Relaxed structures: AgPbBi2Te4

In AgPbBi2Te4 at 2 GPa, every Pb atom was replaced by Si, Ge or Hf. Each began in the structure of AgPbBi2Te4, and the atoms and the lattice relaxed at 2 GPa within its symmetry.

AgPbBi2Te4 (P2/m), at 2 GPa, relaxed in rMS-RPBEl (VASP):
{"group": "P2/m", "cell": {"a": 7.49, "b": 4.618, "c": 7.521, "beta": 111.65}, "sites": [["Ag", "1a", 0, 0, 0], ["Bi", "1e", 0.5, 0.5, 0], ["Bi", "1g", 0.5, 0, 0.5], ["Pb", "1f", 0, 0.5, 0.5], ["Te", "2m", 0.2449, 0, 0.7603], ["Te", "2n", 0.2379, 0.5, 0.2348]]}

AgPbBi2Te4 (P2/m), at 2 GPa, relaxed in r2SCAN (VASP):
{"group": "P2/m", "cell": {"a": 7.537, "b": 4.632, "c": 7.564, "beta": 111.43}, "sites": [["Ag", "1a", 0, 0, 0], ["Bi", "1e", 0.5, 0.5, 0], ["Bi", "1g", 0.5, 0, 0.5], ["Pb", "1f", 0, 0.5, 0.5], ["Te", "2m", 0.2464, 0, 0.7593], ["Te", "2n", 0.2411, 0.5, 0.2373]]}

AgSiBi2Te4 (P2/m), at 2 GPa, relaxed in PBEsol (GPAW):
{"group": "P2/m", "cell": {"a": 7.157, "b": 4.136, "c": 7.622, "beta": 108.18}, "sites": [["Ag", "1a", 0, 0, 0], ["Bi", "1f", 0, 0.5, 0.5], ["Bi", "1g", 0.5, 0, 0.5], ["Si", "1e", 0.5, 0.5, 0], ["Te", "2m", 0.2652, 0, 0.7846], ["Te", "2n", 0.2458, 0.5, 0.2196]]}

AgSiBi2Te4 (P2/m), at 2 GPa, relaxed in r2SCAN (VASP):
{"group": "P2/m", "cell": {"a": 7.391, "b": 4.267, "c": 7.531, "beta": 108.78}, "sites": [["Ag", "1a", 0, 0, 0], ["Bi", "1f", 0, 0.5, 0.5], ["Bi", "1g", 0.5, 0, 0.5], ["Si", "1e", 0.5, 0.5, 0], ["Te", "2m", 0.2646, 0, 0.7795], ["Te", "2n", 0.2493, 0.5, 0.2256]]}

AgGeBi2Te4 (P2/m), at 2 GPa, relaxed in PBEsol (GPAW):
{"group": "P2/m", "cell": {"a": 7.308, "b": 4.235, "c": 7.509, "beta": 109.0}, "sites": [["Ag", "1a", 0, 0, 0], ["Bi", "1f", 0, 0.5, 0.5], ["Bi", "1g", 0.5, 0, 0.5], ["Ge", "1e", 0.5, 0.5, 0], ["Te", "2m", 0.258, 0, 0.7758], ["Te", "2n", 0.2417, 0.5, 0.2246]]}

AgGeBi2Te4 (P2/m), at 2 GPa, relaxed in r2SCAN (VASP):
{"group": "P2/m", "cell": {"a": 7.479, "b": 4.322, "c": 7.514, "beta": 109.11}, "sites": [["Ag", "1a", 0, 0, 0], ["Bi", "1f", 0, 0.5, 0.5], ["Bi", "1g", 0.5, 0, 0.5], ["Ge", "1e", 0.5, 0.5, 0], ["Te", "2m", 0.2582, 0, 0.7725], ["Te", "2n", 0.2456, 0.5, 0.2299]]}

AgHfBi2Te4 (P2/m), at 2 GPa, relaxed in PBEsol (GPAW) (doubtful):
{"group": "P2/m", "cell": {"a": 6.993, "b": 4.691, "c": 7.335, "beta": 113.23}, "sites": [["Ag", "1a", 0, 0, 0], ["Bi", "1e", 0.5, 0.5, 0], ["Bi", "1g", 0.5, 0, 0.5], ["Hf", "1f", 0, 0.5, 0.5], ["Te", "2m", 0.2134, 0, 0.7351], ["Te", "2n", 0.2179, 0.5, 0.2406]]}

AgHfBi2Te4 (P2/m), at 2 GPa, relaxed in rMS-RPBEl (VASP):
{"group": "P2/m", "cell": {"a": 7.221, "b": 4.698, "c": 7.278, "beta": 112.99}, "sites": [["Ag", "1a", 0, 0, 0], ["Bi", "1e", 0.5, 0.5, 0], ["Bi", "1g", 0.5, 0, 0.5], ["Hf", "1f", 0, 0.5, 0.5], ["Te", "2m", 0.2138, 0, 0.7352], ["Te", "2n", 0.2198, 0.5, 0.2432]]}
